Crystal record: Ni4CoCu3O8 (R-3m)

Ni4CoCu3O8 was modelled from PdCoO2 (R-3m) by replacing 75% of the Co by Cu in an ordered pattern, then replacing Pd by Ni.

How was it computed?
The geometry is from PBEsol (VASP, 520 eV cutoff) under symmetry constraints. Single-point runs followed with r2SCAN (VASP). Values from the machine-learned potential CHGNet 0.3.0 follow a separate relaxation.

Computing times, on virtual CPUs of a shared Intel Xeon server
Method | k-points | One run
PBEsol (VASP) | 6×6×6 | not given
r2SCAN (VASP) | 6×6×6 | not given
CHGNet 0.3.0 | n/a | under 1 s on 1 CPU
PBEsol+DMFT (w2dynamics) | 8×8×8 | 46 min on 16 CPUs
One run is the wall time to compute the 16-atom cell from scratch, at fixed geometry with those k-points, plus any analysis of its bands, orbitals and charges, which differs between methods. DMFT's k-points and times are for primitive cells, which can have fewer atoms, and one run covers its bands and all the iterations of its loop.

PBEsol often misses the gap of magnetic compounds like this one. The spins were started parallel, and another order may lie lower.

Where are the atoms?
data_Ni4CoCu3O8
_symmetry_space_group_name_H-M 'R-3m'
_symmetry_Int_Tables_number 166
_cell_length_a 5.768
_cell_length_b 5.768
_cell_length_c 16.749
_cell_angle_alpha 90
_cell_angle_beta 90
_cell_angle_gamma 120
loop_
_atom_site_label
_atom_site_fract_x
_atom_site_fract_y
_atom_site_fract_z
O1 0.0181 0.5091 0.1049
O2 0 0 0.105
Cu1 0 0.5 0.5
Co1 0 0 0.5
Ni1 0 0.5 0
Ni2 0 0 0

What does the calculation predict?
Property | Method and value
Formation energy (eV/atom) | PBEsol gives −0.638
Spin moment per atom (μB) | PBEsol gives 0.06, r2SCAN gives 0.57
Volume per atom (Å³) | PBEsol gives 10.05, CHGNet 0.3.0 gives 11.06
Bulk modulus (GPa) | CHGNet 0.3.0 gives 158

It has no band gap in PBEsol, and the states at the Fermi level are mainly Ni d and Cu d. In GPAW, PBEsol gives a formation energy of −0.577 eV/atom. With 8×8×8 k-points in place of 6×6×6, PBEsol gives a spin moment per atom of 0.03 μB. Dynamical mean-field theory (PBEsol+DMFT in w2dynamics; U = 8.1 eV and J = 0.88 eV on Co d; U = 9.4 eV and J = 0.98 eV on Cu d; U = 8.9 eV and J = 0.93 eV on Ni d; a static U of 8 eV on O p) describes the paramagnet at 600 K. Such results depend on U and J, and some true Mott insulators stay metals. The paramagnet is a bad metal, in which d electrons of Ni scatter too strongly to form quasiparticles, so it has no mass enhancement. It has unscreened d moments of up to 1.6 μB.

What is known of its stability?
At 0 K, CHGNet 0.3.0 finds it unstable, with imaginary vibration at the zone centre (down to 78i cm⁻¹).